ZrIn2N3 (Immm)

ZrIn2N3 was derived from ZrN (Fm-3m) by replacing 66.7% of the Zr by In in an ordered pattern.

The geometry is from PBE (VASP, 520 eV cutoff) under symmetry constraints. Values from the machine-learned potential MACE-MPA-0 follow a separate relaxation.

Computing times, on virtual CPUs of a shared server
Method | k-points | One run
PBE (VASP) | 12×12×12 | 4.2 min on 1 CPU
MACE-MPA-0 | n/a | under 1 s on 1 CPU
One run is the wall time to compute the 6-atom cell from scratch, at fixed geometry with those k-points, plus any analysis of its bands, orbitals and charges, which differs between methods.

A machine-learned potential finds that this structure, once disturbed, distorts and gains at least 83 meV per atom. The plasma energy is the unscreened one, from the bands' slopes on the Fermi surface, which was sampled on a fine grid of its own, and not on the k-mesh. It is not the plasmon's energy, which is shifted by transitions between bands. Among metals that have been measured, Drude fits to optical data mostly come within 10% of such values for simple and noble metals. They are up to about 40% lower for transition metals and their compounds, and lower still for strongly correlated ones. The mean over directions is a root mean square. The product ρλ of resistivity and mean free path follows from the Fermi surface alone, which was sampled on a fine grid of its own, and not on the k-mesh. It assumes one mean free path λ for all electrons, and gives neither ρ nor λ by itself. The smaller it is, the less resistivity a thin film's or wire's surfaces add. As a guide to real films it is rough: among metals that have been measured, fits to resistivity against thickness match it for some, and are larger for most, at times tenfold. The mean over directions is a harmonic one.

The crystal is orthorhombic (Immm). Its primitive cell in JSON:
{"lattice_angstrom": [[0.0, 2.3774, 2.3774], [4.6999, 0.0, 0.0], [-2.3499, 2.4429, -4.8203]], "species": ["N", "N", "N", "In", "In", "Zr"], "fractional": [[0.0173, 0.0173, 0.0347], [0.316, 0.316, 0.632], [0.6667, 0.6667, 0.3333], [0.0006, 0.5006, 0.0012], [0.3327, 0.8327, 0.6655], [0.6667, 0.1667, 0.3333]]}

Formation energy (eV/atom): PBE gives −0.204, MACE-MPA-0 gives −0.284
Volume per atom (Å³): PBE gives 13.53, MACE-MPA-0 gives 13.22
Drude plasma energy (mean over directions), in eV: PBE gives 3.64
Resistivity times mean free path, ρλ (mean over directions), in 10⁻¹⁶ Ω m²: PBE gives 17.7

It has no band gap in PBE, and the states at the Fermi level are mainly Zr d and In s.

At 0 K, MACE-MPA-0 finds it unstable, with imaginary vibration at the zone centre (down to 99i cm⁻¹).